Relaxed structures: InS

The crystal structure of InS was changed from Pnnm to P21/c or wurtzite. The composition was held, and the atoms and the lattice relaxed within each structure's symmetry.

InS (Pnnm), started as Pnnm, relaxed in SCAN (VASP):
{"group": "Pnnm", "cell": {"a": 4.78, "b": 10.558, "c": 3.943}, "sites": [["In", "4g", 0.1236, 0.1191, 0], ["S", "4g", 0.0486, 0.6557, 0]]}

InS (P63mc), unstable to distortion according to a learned potential, relaxed in r2SCAN (VASP):
{"group": "P6_3mc", "cell": {"a": 3.944, "c": 8.214}, "sites": [["In", "2b", "1/3", "2/3", 0.0192], ["S", "2b", "1/3", "2/3", 0.3568]]}

InS (P63mc), unstable to distortion according to a learned potential, relaxed in PBEsol (GPAW):
{"group": "P6_3mc", "cell": {"a": 3.895, "c": 8.119}, "sites": [["In", "2b", "1/3", "2/3", 0.0205], ["S", "2b", "1/3", "2/3", 0.3555]]}

InS (P63mc), unstable to distortion according to a learned potential, relaxed in SCAN (VASP):
{"group": "P6_3mc", "cell": {"a": 3.94, "c": 8.205}, "sites": [["In", "2b", "1/3", "2/3", 0.0182], ["S", "2b", "1/3", "2/3", 0.3578]]}

InS (P63mc), unstable to distortion according to a learned potential, relaxed in LDA (SIESTA):
{"group": "P6_3mc", "cell": {"a": 3.872, "c": 8.138}, "sites": [["In", "2b", "1/3", "2/3", 0.0215], ["S", "2b", "1/3", "2/3", 0.3545]]}
